Ta3SiC (Cmcm)

The starting structure is a calculated one from the Open Quantum Materials Database.

Method
r2SCAN: meta-GGA DFT, gave the structure
HSE06: hybrid DFT, relaxed for itself
PBEsol: plane-wave DFT, relaxed for itself
MACE-MPA-0: machine-learned potential, relaxed for itself

Computing times, on virtual CPUs of a shared AMD EPYC server
Method | k-points | One run
r2SCAN | 11×11×4 | 94 s on 1 CPU
PBEsol | 11×11×4 | 63 s on 1 CPU
r2SCAN+rVV10+SOC | 11×11×4 | 66 s on 4 CPUs
HISS | 10×10×4 | 67 s on 8 CPUs
HSE06 | 10×10×4 | 64 s on 8 CPUs
MACE-MPA-0 | n/a | under 1 s on 1 CPU
One run is the wall time to compute the 10-atom cell from scratch, at fixed geometry with those k-points, plus any analysis of its bands, orbitals and charges, which differs between methods.

The formation energy's elemental references include diamond-cubic C. HSE06 tends to make a metal's bands too wide and its moments too large, so a GGA is often nearer to measurement. The density of states is a broadened average over interpolated bands, and can be 20% or more from the value at the Fermi level itself.

Structure
The crystal is orthorhombic (Cmcm). Its primitive cell in POSCAR format:
Ta3SiC
1.0
1.6581 -5.2076 0
1.6581 5.2076 0
0 0 8.2016
C Si Ta
2 2 6
Direct
0 0 0
0 0 0.5
0.2556 0.7444 0.25
0.7444 0.2556 0.75
0.9433 0.0567 0.25
0.0567 0.9433 0.75
0.6369 0.3631 0.0545
0.3631 0.6369 0.9455
0.3631 0.6369 0.5545
0.6369 0.3631 0.4455

Properties
Property | Method and value
Formation energy (eV/atom) | r2SCAN gives −0.697, HSE06 gives −0.751, PBEsol gives −0.685, MACE-MPA-0 gives −0.617
Volume per atom (Å³) | r2SCAN gives 14.16, HSE06 gives 14.10, PBEsol gives 13.98, MACE-MPA-0 gives 14.22
Bulk modulus (GPa) | r2SCAN gives 255, PBEsol gives 255, MACE-MPA-0 gives 277
Density of states at E_F (states/eV per atom) | r2SCAN gives 0.40, HSE06 gives 0.32, PBEsol gives 0.41
Shear modulus (GPa) | r2SCAN gives 136, PBEsol gives 133, MACE-MPA-0 gives 112
Debye temperature from elasticity (K) | r2SCAN gives 432, PBEsol gives 427, MACE-MPA-0 gives 395

It has no band gap in r2SCAN, and the states at the Fermi level are mainly Ta d. It has none in HISS or HSE06 either.

Stability
At 0 K, PBEsol finds no imaginary vibration at the zone centre.